Relaxed structures: PtOSe

In PtOSe, a fraction x of the Se atoms was replaced by S. Every composition used one cell of 12 atoms with 4 of these sites, and the atoms and the lattice relaxed.

Pt2O2SeS (Pm), relaxed in rVV10:
{"group": "Pm", "cell": {"a": 4.436, "b": 3.457, "c": 6.002, "beta": 90.4}, "sites": [["O", "1a", 0.7611, 0, 0.0026], ["O", "1b", 0.7413, 0.5, 0.4934], ["Pt", "1a", 0.9818, 0, 0.3361], ["Pt", "1b", 0.9775, 0.5, 0.8314], ["S", "1a", 0.2446, 0, 0.6677], ["Se", "1b", 0.2936, 0.5, 0.1689]]}
